Monoclinic Ag3TaS2Te2 from first principles

Ag3TaS2Te2 was built from Ag3SbS2Se2 (C2) by replacing Se by Te, then replacing Sb by Bi, then replacing Bi by Ta.

How was it computed?
Our DFT code relaxed the cell in PBEsol, with our DFT code's soft PAW datasets, plane waves to 420 eV, Gaussian smearing of 0.1 eV. A copy was also relaxed with the hybrid HSE06 (our DFT code) and the machine-learned potential PET-OMat-S.

Computing times, on virtual CPUs of a shared AMD EPYC server
Method | k-points | One run
PBEsol (our DFT code) | 7×7×7 | 2.5 min on 1 CPU
mBEEF (VASP) | 7×7×7 | not given
r2SCAN (our DFT code) | 7×7×7 | 2.4 min on 1 CPU
HSE06 (our DFT code) | 7×7×7 | 87 s on 12 CPUs
PET-OMat-S | n/a | under 1 s on 1 CPU
One run is the wall time to compute the 8-atom cell from scratch, at fixed geometry with those k-points, plus any analysis of its bands, orbitals and charges, which differs between methods.

Spin-orbit coupling is left out of the properties listed below, though the crystal holds Te. The formation energy's elemental references include the S8 molecule.

Where are the atoms?
The crystal is monoclinic, C2 (No. 5), with a = 13.050 Å, b = 5.942 Å, c = 5.961 Å, β = 115.3°. Its sites are S 4c (0.3809, 0.265, 0.595); Te 4c (0.1199, 0.276, 0.870); Ag 2a (0, 0.945, 0), 4c (0.2572, 0.031, 0.718); Ta 2b (0, 0.543, 1/2). Ta has 2 S at 2.29 and 2 Te at 2.62 Å; Ag has 2 S at 2.47 to 2.52 and 2 Te at 2.74 to 2.82 Å.

What is known of its stability?
At 0 K, PBEsol finds no imaginary vibration at the zone centre.

What does the calculation predict?
Property | PBEsol | HSE06 | PET-OMat-S
Band gap (eV) | 0.47 | 1.26 | n/a
Formation energy (eV/atom) | −0.205 | −0.369 | −0.281
Volume per atom (Å³) | 26.12 | 27.99 | 28.06
Bulk modulus (GPa) | 40 | n/a | 42
Harmonic-mean electron mass (m_e) | 0.568 | n/a | n/a
Harmonic-mean hole mass (m_e) | 0.65 | 0.72 | n/a

In PBEsol the gap is indirect; the conduction edge is mainly Ta d.